Relaxed structures: WMoSe4

In WMoSe4, one W atom in 4 was replaced by Sb or Ta. All runs used one cell of 24 atoms, in which the atoms and the lattice relaxed.

Sb substituting for W in WMoSe4 (P-6m2), 1 in 4, spin-polarized, relaxed in r2SCAN+D3(BJ) (VASP):
{"group": "P-6m2", "cell": {"a": 6.785, "c": 12.863}, "sites": [["Mo", "1f", "2/3", "1/3", 0.5], ["Mo", "3k", 0.1667, 0.3334, 0.5], ["Sb", "1a", 0, 0, 0], ["Se", "2g", 0, 0, 0.3735], ["Se", "2i", "2/3", "1/3", 0.1236], ["Se", "6n", 0.1761, 0.3521, 0.1313], ["Se", "6n", 0.5, 0.0001, 0.3734], ["W", "3j", 0.0094, 0.5047, 0]]}

Ta substituting for W in WMoSe4 (P-6m2), 1 in 4, spin-polarized, relaxed in r2SCAN+D3(BJ) (VASP):
{"group": "P-6m2", "cell": {"a": 6.649, "c": 12.927}, "sites": [["Mo", "1f", "2/3", "1/3", 0.5], ["Mo", "3k", 0.1667, 0.3334, 0.5], ["Se", "2g", 0, 0, 0.3724], ["Se", "2i", "2/3", "1/3", 0.1274], ["Se", "6n", 0, 0.5, 0.3724], ["Se", "6n", 0.1685, 0.3369, 0.1291], ["Ta", "1a", 0, 0, 0], ["W", "3j", 0.0009, 0.5005, 0]]}

Ta substituting for W in WMoSe4 (P-6m2), 1 in 4, spin-polarized, relaxed in PBE+D3(BJ) (VASP) (doubtful):
{"group": "P-6m2", "cell": {"a": 6.604, "c": 12.635}, "sites": [["Mo", "1f", "2/3", "1/3", 0.5], ["Mo", "3k", 0.1667, 0.3333, 0.5], ["Se", "2g", 0, 0, 0.3682], ["Se", "2i", "2/3", "1/3", 0.1321], ["Se", "6n", 0, 0.5, 0.3682], ["Se", "6n", 0.1684, 0.3369, 0.1339], ["Ta", "1a", 0, 0, 0], ["W", "3j", 0.0009, 0.5005, 0]]}
